Computed properties of Sr2CaLaIr (P4/mmm)

The starting structure is a calculated one from the Alexandria database (agm001611980).

Method
r2SCAN: meta-GGA DFT (our DFT code), gave the structure
HSE06: hybrid DFT (our DFT code), relaxed for itself

Computing times, on virtual CPUs of a shared AMD EPYC server
Method | k-points | One run
r2SCAN (our DFT code) | 7×7×7 | 44 s on 1 CPU
revTPSS (VASP) | 7×7×7 | not given
r2SCAN-L (VASP) | 7×7×7 | not given
HISS (our DFT code) | 6×6×6 | 61 s on 4 CPUs
HSE06 (our DFT code) | 6×6×6 | 58 s on 4 CPUs
One run is the wall time to compute the 5-atom cell from scratch, at fixed geometry with those k-points, plus any analysis of its bands, orbitals and charges, which differs between methods.

The plasma energy is the unscreened one, from the bands' slopes on the Fermi surface, which was sampled on a fine grid of its own, and not on the k-mesh. It is not the plasmon's energy, which is shifted by transitions between bands. Among metals that have been measured, Drude fits to optical data mostly come within 10% of such values for simple and noble metals. They are up to about 40% lower for transition metals and their compounds, and lower still for strongly correlated ones. The mean over directions is a root mean square. Spin-orbit coupling can matter with Ir: in tests on metals with 5d elements, it lowered the plasma energy by 5% typically and 17% at most. The resistivity is only the part that phonons cause in a perfect, ordered crystal, by the Boltzmann equation with harmonic phonons and no thermal expansion. In tests, half of 74 compounds measured 1.1 to 2 times r2SCAN's value, or 1.2 to 2.1 times PBEsol's, in part from their defects. A quarter measured more, carbides often several times as much, and a few about a third less than was computed. Spin-orbit coupling is left out, and can matter with Ir: in tests with Ta, W, Re, Ir and Pt, leaving it out put the resistivity 4 to 36% low. The mean over directions is the inverse of the mean conductivity, and is near a polycrystal's value. HSE06 tends to make a metal's bands too wide and its moments too large, so a GGA is often nearer to measurement.

Structure
The crystal is tetragonal, P4/mmm (No. 123), with a = 6.068 Å, c = 5.502 Å. Its sites are Ca 1a (0, 0, 0); Sr 2e (0, 1/2, 1/2); La 1c (1/2, 1/2, 0); Ir 1d (1/2, 1/2, 1/2).

Stability
At 0 K, r2SCAN finds no imaginary vibration in a supercell of 40 atoms.

Properties
Method | Formation energy (eV/atom) | Volume per atom (Å³) | Resistivity from phonons at 300 K (mean over directions), in μΩ cm | Drude plasma energy (mean over directions), in eV
r2SCAN | −0.248 | 40.52 | 29.0 | 2.82
HSE06 | −0.229 | 40.62 | n/a | n/a

It has no band gap in r2SCAN. It has none in HISS or HSE06 either. RevTPSS in the program VASP disagrees on the formation energy, giving −0.097 eV/atom.